Relaxed structures: Sn2AsPCl2

In a sheet of Sn2AsPCl2, every As atom was replaced by N, Sb or Bi. Each began in the structure of Sn2AsPCl2, and the atoms and the in-plane lattice relaxed within its symmetry.

A sheet of Sn2AsPCl2, relaxed in r2SCAN:
6
Lattice="6.9457 0 0 0 4.0142 0 0 0 16.6523" pbc="T T F"
Cl 0.373 0.669 6.575
Cl 3.866 2.676 6.568
Sn 0.405 0.669 8.898
Sn 3.843 2.676 8.892
P 2.702 0.669 9.949
As 6.176 2.676 10.096

A sheet of Sn2AsPCl2, relaxed in PBEsol:
6
Lattice="6.9099 0 0 0 3.9956 0 0 0 16.6523" pbc="T T F"
Cl 0.37 0.666 6.569
Cl 3.847 2.664 6.563
Sn 0.402 0.666 8.891
Sn 3.823 2.664 8.885
P 2.688 0.666 9.962
As 6.145 2.664 10.109

A sheet of Sn2AsPCl2, relaxed in r2SCAN+SOC:
6
Lattice="6.9434 0 0 0 4.013 0 0 0 16.6523" pbc="T T F"
Cl 0.373 0.669 6.575
Cl 3.865 2.675 6.569
Sn 0.405 0.669 8.897
Sn 3.841 2.675 8.893
P 2.7 0.669 9.949
As 6.175 2.675 10.095

A sheet of Sn2PNCl2, relaxed in r2SCAN:
6
Lattice="6.3067 0 0 0 3.656 0 0 0 16.3684" pbc="T T F"
Cl 0.336 0.609 6.474
Cl 3.403 2.437 6.536
Sn 0.287 0.609 8.79
Sn 3.627 2.437 8.842
N 5.642 2.437 9.295
P 2.471 0.609 10.07

A sheet of Sn2PNCl2, relaxed in PBEsol:
6
Lattice="6.2777 0 0 0 3.6387 0 0 0 16.3684" pbc="T T F"
Cl 0.336 0.606 6.464
Cl 3.377 2.426 6.529
Sn 0.293 0.606 8.781
Sn 3.608 2.426 8.834
N 5.619 2.426 9.315
P 2.46 0.606 10.084

A sheet of Sn2PNCl2, relaxed in r2SCAN+SOC:
6
Lattice="6.3056 0 0 0 3.6553 0 0 0 16.3684" pbc="T T F"
Cl 0.336 0.609 6.476
Cl 3.403 2.437 6.535
Sn 0.287 0.609 8.791
Sn 3.626 2.437 8.841
N 5.641 2.437 9.295
P 2.471 0.609 10.069

A sheet of Sn2SbPCl2, relaxed in r2SCAN:
6
Lattice="7.1859 0 0 0 4.1562 0 0 0 16.7107" pbc="T T F"
Cl 0.372 0.693 6.578
Cl 3.994 2.771 6.572
Sn 0.474 0.693 8.902
Sn 3.932 2.771 8.898
P 2.793 0.693 9.893
Sb 6.4 2.771 10.283

A sheet of Sn2SbPCl2, relaxed in PBEsol:
6
Lattice="7.1425 0 0 0 4.1334 0 0 0 16.7107" pbc="T T F"
Cl 0.368 0.689 6.569
Cl 3.973 2.756 6.571
Sn 0.469 0.689 8.891
Sn 3.908 2.756 8.896
P 2.774 0.689 9.91
Sb 6.364 2.756 10.288

A sheet of Sn2SbPCl2, relaxed in r2SCAN+SOC:
6
Lattice="7.1849 0 0 0 4.155 0 0 0 16.7107" pbc="T T F"
Cl 0.373 0.693 6.578
Cl 3.993 2.77 6.572
Sn 0.474 0.693 8.902
Sn 3.931 2.77 8.897
P 2.793 0.693 9.894
Sb 6.399 2.77 10.282

A sheet of Sn2BiPCl2, relaxed in r2SCAN:
6
Lattice="7.2814 0 0 0 4.2058 0 0 0 16.756" pbc="T T F"
Cl 0.373 0.701 6.592
Cl 4.033 2.804 6.589
Sn 0.502 0.701 8.913
Sn 3.975 2.804 8.916
P 2.828 0.701 9.885
Bi 6.493 2.804 10.378

A sheet of Sn2BiPCl2, relaxed in PBEsol:
6
Lattice="7.2393 0 0 0 4.1842 0 0 0 16.756" pbc="T T F"
Cl 0.374 0.697 6.582
Cl 4.013 2.789 6.591
Sn 0.496 0.697 8.902
Sn 3.949 2.789 8.917
P 2.808 0.697 9.903
Bi 6.458 2.789 10.378

A sheet of Sn2BiPCl2, relaxed in r2SCAN+SOC:
6
Lattice="7.3051 0 0 0 4.1996 0 0 0 16.756" pbc="T T F"
Cl 0.384 0.7 6.586
Cl 4.039 2.8 6.589
Sn 0.511 0.7 8.909
Sn 3.984 2.8 8.917
P 2.834 0.7 9.888
Bi 6.511 2.8 10.384

A sheet of Sn2SbPCl2, held on the lattice of Sn2AsPCl2, relaxed in r2SCAN:
6
Lattice="6.9453 0 0 0 4.014 0 0 0 16.6523" pbc="T T F"
Cl 0.334 0.669 6.533
Cl 3.886 2.676 6.529
Sn 0.434 0.669 8.853
Sn 3.823 2.676 8.853
P 2.698 0.669 9.886
Sb 6.189 2.676 10.324

A sheet of Sn2SbPCl2, held on the lattice of Sn2AsPCl2, relaxed in PBEsol:
6
Lattice="6.9094 0 0 0 3.995 0 0 0 16.6523" pbc="T T F"
Cl 0.328 0.666 6.522
Cl 3.872 2.663 6.531
Sn 0.429 0.666 8.84
Sn 3.804 2.663 8.853
P 2.679 0.666 9.902
Sb 6.161 2.663 10.33

A sheet of Sn2SbPCl2, held on the lattice of Sn2AsPCl2, relaxed in r2SCAN+SOC:
6
Lattice="6.9433 0 0 0 4.0128 0 0 0 16.6523" pbc="T T F"
Cl 0.335 0.669 6.534
Cl 3.884 2.675 6.529
Sn 0.434 0.669 8.853
Sn 3.821 2.675 8.852
P 2.698 0.669 9.886
Sb 6.186 2.675 10.325
